Tetragonal Mo2AlSb3 from first principles

This crystal was derived from Nb2AlSb3 (P-4m2) by replacing Nb by Mo.

How was it computed?
Structure relaxed by r2SCAN in our DFT code. Also run on that structure: the hybrid HSE06 (our DFT code). Relaxed separately: PBEsol (our DFT code).

Computing times, on virtual CPUs of a shared AMD EPYC server
Method | k-points | One run
r2SCAN (our DFT code) | 10×10×5 | 98 s on 1 CPU
PBEsol (our DFT code) | 10×10×5 | 70 s on 1 CPU
TASK (VASP) | 10×10×5 | not given
rSCAN (VASP) | 10×10×5 | not given
HISS (our DFT code) | 8×8×4 | 86 s on 6 CPUs
HSE06 (our DFT code) | 8×8×4 | 81 s on 6 CPUs
One run is the wall time to compute the 6-atom cell from scratch, at fixed geometry with those k-points, plus any analysis of its bands, orbitals and charges, which differs between methods.

A machine-learned potential finds that this structure, once disturbed, distorts and gains at least 23 meV per atom. r2SCAN tends to overstate a metal's moments. The plasma energy is the unscreened one, from the bands' slopes on the Fermi surface, which was sampled on a fine grid of its own, and not on the k-mesh. It is not the plasmon's energy, which is shifted by transitions between bands. Among metals that have been measured, Drude fits to optical data mostly come within 10% of such values for simple and noble metals. They are up to about 40% lower for transition metals and their compounds, and lower still for strongly correlated ones. The mean over directions is a root mean square. HSE06 tends to make a metal's bands too wide and its moments too large, so a GGA is often nearer to measurement. The spins were started parallel, and another order may lie lower.

Where are the atoms?
The crystal is tetragonal (P-4m2). Its primitive cell in extended XYZ format, in Å:
6
Lattice="3.8512 0 0 0 3.8512 0 0 0 7.9485" pbc="T T T"
Al 0 0 0
Mo 0 1.926 2.002
Mo 1.926 0 5.947
Sb 1.926 1.926 0
Sb 0 1.926 4.926
Sb 1.926 0 3.023

What is known of its stability?
At 0 K, PBEsol finds it unstable against strain. In r2SCAN it is unstable against its elements.

What does the calculation predict?
Property | r2SCAN | HSE06 | PBEsol
Formation energy (eV/atom) | 0.041 | n/a | 0.027
Spin moment per atom (μB) | 0.27 | 0.29 | 0.15
Volume per atom (Å³) | 19.65 | n/a | 19.14
Drude plasma energy (mean over directions), in eV | 2.47 | n/a | 2.57

It has no band gap in r2SCAN, and the states at the Fermi level are mainly Mo d. It has none in HISS or HSE06 either.